Crystal record: KLiH2O2 (Amm2)

KLiH2O2 was modelled from NaLiH2O2 (Amm2; itself made from NaOH by substitution) by replacing Na by K.

Structure relaxed by PBE+D3(BJ) in the program VASP.

Computing times, on virtual CPUs of a shared server
Method | k-points | One run
PBE+D3(BJ) (VASP) | 11×12×12 | 3.9 min on 2 CPUs
One run is the wall time to compute the 6-atom cell from scratch, at fixed geometry with those k-points, plus any analysis of its bands, orbitals and charges, which differs between methods.

The cell's proportions changed by 23% as it relaxed. A machine-learned potential finds that this structure, once disturbed, distorts and gains at least 132 meV per atom.

data_KLiH2O2
_symmetry_space_group_name_H-M 'Amm2'
_symmetry_Int_Tables_number 38
_cell_length_a 3.67
_cell_length_b 3.779
_cell_length_c 10.339
_cell_angle_alpha 90
_cell_angle_beta 90
_cell_angle_gamma 90
loop_
_atom_site_label
_atom_site_fract_x
_atom_site_fract_y
_atom_site_fract_z
H1 0 0 0.9501
H2 0.5 0 0.0284
Li1 0 0 0.6805
O1 0.5 0 0.1221
O2 0 0 0.8561
K1 0.5 0 0.3628

K has 2 H at 2.55 and 5 O at 2.49 to 2.63 Å.

Method | Band gap (eV) | Formation energy (eV/atom) | Volume per atom (Å³) | Harmonic-mean electron mass (m_e)
PBE+D3(BJ) | 3.29 | −1.336 | 11.95 | 0.567

In PBE+D3(BJ) the gap is direct; the valence edge is mainly O p.